SiAs2CSe5 (P3m1)

This crystal was derived from GeAs2CTe5 (P3m1; itself made from Ge2As2Te5 by substitution) by replacing Te by Se, then replacing Ge by Si.

We optimised the atoms and lattice with plane-wave rev-vdW-DF2 in VASP, keeping the symmetry.

Computing times, on virtual CPUs of a shared server
Method | k-points | One run
rev-vdW-DF2 (VASP) | 10×10×2 | 3 min on 4 CPUs
One run is the wall time to compute the 9-atom cell from scratch, at fixed geometry with those k-points, plus any analysis of its bands, orbitals and charges, which differs between methods.

A machine-learned potential finds that this structure, once disturbed, distorts and gains at least 171 meV per atom. The density of states is a broadened average over interpolated bands, and can be 20% or more from the value at the Fermi level itself. The orbitals' densities at the program's own Fermi level add up to more than the rev-vdW-DF2 density of states. Two such values in three are over 10% too low, and some by half. The formation energy's elemental references include diamond-cubic C.

data_SiAs2CSe5
_symmetry_space_group_name_H-M 'P3m1'
_symmetry_Int_Tables_number 156
_cell_length_a 3.702
_cell_length_b 3.702
_cell_length_c 15.222
_cell_angle_alpha 90
_cell_angle_beta 90
_cell_angle_gamma 120
loop_
_atom_site_label
_atom_site_fract_x
_atom_site_fract_y
_atom_site_fract_z
C1 0.3333 0.6667 0.6294
Si1 0.6667 0.3333 0.411
As1 0 0 0.8107
As2 0 0 0.182
Se1 0.6667 0.3333 0.682
Se2 0.3333 0.6667 0.907
Se3 0.6667 0.3333 0.0793
Se4 0 0 0.4999
Se5 0.3333 0.6667 0.2988

In rev-vdW-DF2 it is unstable against its elements.

Method | Formation energy (eV/atom) | Volume per atom (Å³) | Density of states at E_F (states/eV per atom)
rev-vdW-DF2 | 0.396 | 20.08 | 0.25

It has no band gap in rev-vdW-DF2, and the states at the Fermi level are mainly Se p and C p.